Crystal record: Cd5SeTe4 (C2/m)

Cd5SeTe4 was derived from Pb5SeTe4 (C2/m; itself made from PbTe by substitution) by replacing Pb by Cd.

Structure relaxed by PBE in the program VASP. Relaxed separately: the machine-learned potential PET-OMat-S.

Computing times, on virtual CPUs of a shared server
Method | k-points | One run
PBE (VASP) | 7×7×7 | 1.7 min on 16 CPUs
PET-OMat-S | n/a | under 1 s on 1 CPU
One run is the wall time to compute the 10-atom cell from scratch, at fixed geometry with those k-points, plus any analysis of its bands, orbitals and charges, which differs between methods.

A machine-learned potential finds that this structure, once disturbed, distorts and gains at least 21 meV per atom. The density of states is a broadened average over interpolated bands, and can be 20% or more from the value at the Fermi level itself.

Formation energy (eV/atom): PBE gives −0.315, PET-OMat-S gives −0.321
Volume per atom (Å³): PBE gives 27.92, PET-OMat-S gives 27.99
Density of states at E_F (states/eV per atom): PBE gives 0.32

It has no band gap in PBE, and the states at the Fermi level are mainly Te p.

A sample of this composition has been made, with a cell that fits F-43m (Aly et al., 2020).

At 0 K, PET-OMat-S finds a vibration that is very soft or unstable.

Monoclinic, C2/m (No. 12), with a = 14.323 Å, b = 4.247 Å, c = 10.566 Å, β = 119.7°
Se 2c (0, 0, 1/2)
Te 4i (0.2042, 0, 0.3045), 4i (0.4037, 0, 0.1084)
Cd 4i (0.5909, 0, 0.4079), 2a (0, 0, 0), 4i (0.1929, 0, 0.7844)